Relaxed structures: MnCo2Sb

Films of MnCo2Sb with (110) faces were cut to different thicknesses. Each has the bulk's composition, and bare surfaces. Indices refer to the conventional cell of the ordered crystal (Fm-3m). The in-plane lattice was held at the bulk's, and all atoms relaxed.

The (110) surface of MnCo2Sb (Fm-3m), 4.2 Å film, spin-polarized, relaxed in PBEsol (VASP):
8
Lattice="4.1937 0 0 0 5.9308 0 0 0 15.0968" pbc="T T F"
Sb 2.097 0 6.286
Mn 2.097 2.965 6.491
Co 0 1.474 6.727
Co 0 4.456 6.727
Co 2.097 1.491 8.37
Co 2.097 4.44 8.37
Mn 0 0 8.606
Sb 0 2.965 8.811

The (110) surface of MnCo2Sb (Fm-3m), 6.3 Å film, spin-polarized, relaxed in PBEsol (VASP):
12
Lattice="4.1937 0 0 0 5.9308 0 0 0 17.1936" pbc="T T F"
Sb 2.097 0 6.313
Mn 2.097 2.965 6.572
Co 0 1.399 6.69
Co 0 4.531 6.69
Mn 0 0 8.597
Co 2.097 1.387 8.597
Sb 0 2.965 8.597
Co 2.097 4.544 8.597
Co 0 1.399 10.504
Co 0 4.531 10.504
Mn 2.097 2.965 10.622
Sb 2.097 0 10.881

The (110) surface of MnCo2Sb (Fm-3m), 8.4 Å film, spin-polarized, relaxed in PBEsol (VASP):
16
Lattice="4.1937 0 0 0 5.9308 0 0 0 19.2905" pbc="T T F"
Sb 2.097 0 6.289
Mn 2.097 2.965 6.539
Co 0 1.383 6.721
Co 0 4.548 6.721
Co 2.097 1.43 8.573
Sb 0 2.965 8.61
Co 2.097 4.501 8.573
Mn 0 0 8.668
Mn 2.097 2.965 10.622
Sb 2.097 0 10.68
Co 0 1.535 10.717
Co 0 4.396 10.717
Co 2.097 1.582 12.57
Co 2.097 4.348 12.57
Mn 0 0 12.752
Sb 0 2.965 13.002
